Relaxed structures: Cu2SnSSe2

Films of Cu2SnSSe2 with (110) faces were cut to different thicknesses. Each has the bulk's composition, and bare surfaces. Indices refer to the conventional cell of the ordered crystal (Cmc21). The in-plane lattice was held at the bulk's, and all atoms relaxed.

Cu2SnSSe2 (Cmc21), relaxed in r2SCAN+D3(BJ)-ATM:
{"group": "Cmc2_1", "cell": {"a": 11.828, "b": 6.806, "c": 6.519}, "sites": [["Cu", "8b", 0.1589, 0.1738, 0.9995], ["S", "4a", 0, 0.3221, 0.1146], ["Se", "8b", 0.1772, 0.1557, 0.6333], ["Sn", "4a", 0, 0.3226, 0.5042]]}

The (110) surface of Cu2SnSSe2 (Cmc21), 5.9 Å film, relaxed in r2SCAN:
12
Lattice="6.5461 0 0 0 6.8542 0 0 0 16.9175" pbc="T T F"
Se 4.246 2.171 6.216
S 0.855 4.64 6.501
Cu 6.405 2.73 6.99
Sn 3.066 4.112 7.23
Se 0.967 0.978 8.304
Cu 3.342 1.451 8.413
Cu 0.069 5.447 8.505
Se 4.24 5.92 8.614
Sn 6.339 2.786 9.687
Cu 3.132 4.168 9.927
S 4.128 2.258 10.416
Se 0.973 4.727 10.701

The (110) surface of Cu2SnSSe2 (Cmc21), 5.9 Å film, relaxed in PBEsol:
12
Lattice="6.4938 0 0 0 6.8064 0 0 0 16.9175" pbc="T T F"
Se 4.214 2.122 6.235
S 0.83 4.616 6.52
Cu 6.35 2.71 6.973
Sn 3.045 4.074 7.261
Se 0.971 0.957 8.252
Cu 3.321 1.416 8.415
Cu 0.074 5.434 8.502
Se 4.218 5.893 8.665
Sn 6.292 2.776 9.656
Cu 3.103 4.141 9.945
S 4.077 2.234 10.397
Se 0.967 4.728 10.683

The (110) surface of Cu2SnSSe2 (Cmc21), 5.9 Å film, relaxed in r2SCAN+D3(BJ)-ATM:
12
Lattice="6.5187 0 0 0 6.8232 0 0 0 16.9175" pbc="T T F"
Se 4.227 2.15 6.214
S 0.846 4.628 6.495
Cu 6.379 2.717 6.998
Sn 3.053 4.094 7.223
Se 0.965 0.97 8.307
Cu 3.334 1.446 8.412
Cu 0.074 5.42 8.506
Se 4.224 5.897 8.611
Sn 6.312 2.773 9.694
Cu 3.119 4.15 9.919
S 4.105 2.239 10.423
Se 0.968 4.717 10.704

The (110) surface of Cu2SnSSe2 (Cmc21), 11.8 Å film, relaxed in r2SCAN:
24
Lattice="6.5461 0 0 0 6.8542 0 0 0 22.7997" pbc="T T F"
Se 4.22 2.21 6.299
S 0.845 4.683 6.463
Cu 6.345 2.846 6.997
Sn 2.999 4.139 7.316
Se 0.882 1.12 8.312
Cu 0.052 5.659 8.325
Cu 3.273 1.43 8.386
Se 4.244 5.987 8.514
Cu 3.291 4.552 10.229
Sn 0.086 2.385 10.363
S 4.087 2.37 10.357
Se 0.892 4.788 10.461
Se 4.165 5.56 12.339
S 0.814 1.123 12.443
Sn 3.359 1.108 12.436
Cu 0.018 5.796 12.571
Se 0.971 4.361 14.285
Cu 0 2.063 14.414
Se 4.155 2.373 14.487
Cu 3.325 4.688 14.474
Sn 6.272 6.209 15.484
Cu 3.072 0.647 15.802
S 4.119 5.664 16.337
Se 0.947 1.283 16.501

The (110) surface of Cu2SnSSe2 (Cmc21), 11.8 Å film, relaxed in PBEsol:
24
Lattice="6.4938 0 0 0 6.8064 0 0 0 22.7997" pbc="T T F"
Se 4.194 2.174 6.359
S 0.832 4.659 6.498
Cu 6.289 2.844 7.053
Sn 2.964 4.088 7.415
Se 0.881 1.1 8.298
Cu 0.054 5.618 8.348
Cu 3.245 1.407 8.436
Se 4.225 5.972 8.568
Cu 3.27 4.52 10.255
Sn 0.085 2.378 10.355
S 4.033 2.366 10.356
Se 0.895 4.794 10.46
Se 4.142 5.481 12.34
S 0.786 1.103 12.443
Sn 3.332 1.09 12.445
Cu 0.024 5.755 12.545
Se 0.978 4.303 14.231
Cu 6.492 2.062 14.364
Se 4.128 2.369 14.502
Cu 3.301 4.657 14.452
Sn 6.211 6.187 15.385
Cu 3.042 0.624 15.747
S 4.079 5.616 16.302
Se 0.947 1.295 16.441

The (110) surface of Cu2SnSSe2 (Cmc21), 11.8 Å film, relaxed in r2SCAN+D3(BJ)-ATM:
24
Lattice="6.5187 0 0 0 6.8232 0 0 0 22.7997" pbc="T T F"
Se 4.202 2.192 6.307
S 0.839 4.674 6.466
Cu 6.318 2.84 7.016
Sn 2.982 4.117 7.328
Se 0.879 1.113 8.322
Cu 0.051 5.63 8.338
Cu 3.262 1.424 8.399
Se 4.225 5.961 8.529
Cu 3.278 4.527 10.235
Sn 0.089 2.378 10.367
S 4.072 2.358 10.362
Se 0.891 4.774 10.465
Se 4.15 5.526 12.335
S 0.812 1.119 12.438
Sn 3.348 1.099 12.432
Cu 0.018 5.773 12.565
Se 0.966 4.34 14.271
Cu 0.002 2.053 14.401
Se 4.138 2.364 14.478
Cu 3.31 4.671 14.462
Sn 6.242 6.184 15.471
Cu 3.059 0.638 15.784
S 4.098 5.626 16.333
Se 0.942 1.286 16.492

The (110) surface of Cu2SnSSe2 (Cmc21), 17.6 Å film, relaxed in r2SCAN:
36
Lattice="6.5461 0 0 0 6.8542 0 0 0 28.6818" pbc="T T F"
Se 4.217 2.219 6.28
S 0.848 4.683 6.427
Cu 6.344 2.853 6.971
Sn 2.995 4.144 7.303
Se 0.879 1.122 8.287
Cu 0.043 5.671 8.274
Cu 3.27 1.433 8.365
Se 4.242 5.994 8.505
Cu 3.292 4.564 10.221
Sn 0.072 2.386 10.338
S 4.074 2.382 10.337
Se 0.892 4.786 10.412
Se 4.145 5.598 12.337
Sn 3.317 1.138 12.414
S 0.767 1.161 12.448
Cu 6.537 5.88 12.388
Se 0.878 4.56 14.227
Cu 0.013 2.281 14.281
Cu 3.286 4.661 14.401
Se 4.151 2.382 14.455
S 4.04 5.781 16.234
Cu 3.264 1.062 16.294
Se 0.872 1.345 16.345
Sn 0.044 5.804 16.268
Se 4.165 2.156 18.27
S 0.801 4.56 18.345
Sn 3.345 4.556 18.344
Cu 0.018 2.378 18.46
Se 0.969 0.948 20.177
Cu 6.543 5.509 20.317
Cu 3.316 1.271 20.408
Se 4.152 5.82 20.395
Sn 6.268 2.798 21.379
Cu 3.071 4.089 21.71
S 4.121 2.259 22.254
Se 0.944 4.723 22.402

The (110) surface of Cu2SnSSe2 (Cmc21), 17.6 Å film, relaxed in PBEsol:
36
Lattice="6.4938 0 0 0 6.8064 0 0 0 28.6818" pbc="T T F"
Se 4.193 2.166 6.358
S 0.838 4.641 6.484
Cu 6.289 2.834 7.049
Sn 2.966 4.08 7.421
Se 0.878 1.088 8.301
Cu 0.051 5.611 8.32
Cu 3.242 1.395 8.433
Se 4.227 5.963 8.582
Cu 3.271 4.523 10.272
Sn 0.072 2.366 10.357
S 4.021 2.369 10.352
Se 0.894 4.778 10.438
Sn 3.287 1.121 12.435
Se 4.118 5.523 12.357
Cu 6.482 5.839 12.396
S 0.737 1.142 12.482
Se 0.875 4.519 14.199
Cu 0.009 2.272 14.278
Cu 3.256 4.622 14.403
Se 4.122 2.375 14.482
Sn 0.041 5.773 16.247
S 3.984 5.752 16.2
Cu 3.235 1.055 16.286
Se 0.871 1.371 16.325
Se 4.141 2.116 18.244
S 0.774 4.524 18.33
Sn 3.319 4.528 18.325
Cu 0.024 2.37 18.41
Se 0.98 0.93 20.1
Cu 6.489 5.499 20.248
Cu 3.298 1.282 20.362
Se 4.125 5.806 20.381
Sn 6.213 2.814 21.261
Cu 3.042 4.059 21.633
S 4.085 2.253 22.198
Se 0.946 4.728 22.324

The (110) surface of Cu2SnSSe2 (Cmc21), 17.6 Å film, relaxed in r2SCAN+D3(BJ)-ATM:
36
Lattice="6.5187 0 0 0 6.8232 0 0 0 28.6818" pbc="T T F"
Se 4.202 2.196 6.301
S 0.845 4.67 6.444
Cu 6.32 2.841 7.004
Sn 2.983 4.119 7.326
Se 0.875 1.11 8.311
Cu 0.043 5.634 8.301
Cu 3.257 1.426 8.39
Se 4.224 5.964 8.533
Cu 3.278 4.536 10.242
Sn 0.073 2.374 10.355
S 4.058 2.367 10.354
Se 0.889 4.767 10.431
Se 4.127 5.564 12.344
Sn 3.303 1.128 12.423
Cu 6.505 5.855 12.397
S 0.764 1.156 12.458
Se 0.874 4.538 14.224
Cu 0.009 2.27 14.28
Cu 3.268 4.64 14.401
Se 4.133 2.373 14.457
S 4.023 5.755 16.224
Cu 3.246 1.055 16.284
Se 0.868 1.346 16.337
Sn 0.044 5.782 16.258
Se 4.148 2.144 18.25
S 0.798 4.544 18.328
Sn 3.333 4.537 18.327
Cu 0.019 2.374 18.44
Se 0.965 0.946 20.148
Cu 6.516 5.484 20.292
Cu 3.303 1.277 20.381
Se 4.135 5.8 20.371
Sn 6.242 2.792 21.356
Cu 3.061 4.069 21.678
S 4.104 2.24 22.238
Se 0.942 4.715 22.381
